Sr2CaMgCu4P4 (C2/m)

Sr2CaMgCu4P4 was built from SrCaCu2P2 (P-3m1) by replacing 50% of the Ca by Mg in an ordered pattern.

How was it computed?
We optimised the atoms and lattice with plane-wave r2SCAN in our DFT code, keeping the symmetry. For comparison we relaxed it with PBEsol (our DFT code) and the machine-learned potential PET-OMAD-S.

Computing times, on virtual CPUs of a shared Intel Xeon server
Method | k-points | One run
r2SCAN (our DFT code) | 9×9×9 | 3 min on 8 CPUs
r2SCAN (VASP) | 9×9×9 | not given
PBEsol (our DFT code) | 9×9×9 | 3.9 min on 4 CPUs
r2SCAN (our DFT code, second run) | 9×9×9 | 6.5 min on 2 CPUs
HSE06 (our DFT code) | 9×9×9 | 6.6 min on 16 CPUs
PET-OMAD-S | n/a | under 1 s on 1 CPU
One run is the wall time to compute the 12-atom cell from scratch, at fixed geometry with those k-points, plus any analysis of its bands, orbitals and charges, which differs between methods.

The formation energy's elemental references include orthorhombic P. The density of states is a broadened average over interpolated bands, and can be 20% or more from the value at the Fermi level itself.

Where are the atoms?
The crystal is monoclinic (C2/m). Its primitive cell in POSCAR format:
Sr2CaMgCu4P4
1.0
-4.0371 0 0
0 6.9851 -0.0126
-2.0186 -3.4781 -7.9504
P Mg Ca Cu Sr
4 1 1 4 2
Direct
0.3656 0.9642 0.2688
0.8669 0.4678 0.2663
0.6331 0.0322 0.7337
0.1344 0.5358 0.7312
0.25 0.75 0.5
0.75 0.25 0.5
0.1378 0.1909 0.7245
0.6409 0.698 0.7182
0.8591 0.802 0.2818
0.3622 0.3091 0.2755
0.9996 0.9979 0.0009
0.5004 0.5021 0.9991

What is known of its stability?
At 0 K, PBEsol finds no imaginary vibration at the zone centre. Its r2SCAN energy of mixing from SrCaCu2P2 and SrMgCu2P2 in the P-3m1 structure is +18 meV/atom.

What does the calculation predict?
Method | Formation energy (eV/atom) | Volume per atom (Å³) | Bulk modulus (GPa) | Density of states within 0.4 eV of E_F (states/eV per atom)
r2SCAN | −0.838 | 18.70 | n/a | 0.10
PBEsol | −0.757 | 18.20 | n/a | 0.14
PET-OMAD-S | −0.761 | 18.17 | 75 | n/a

It has no band gap in r2SCAN.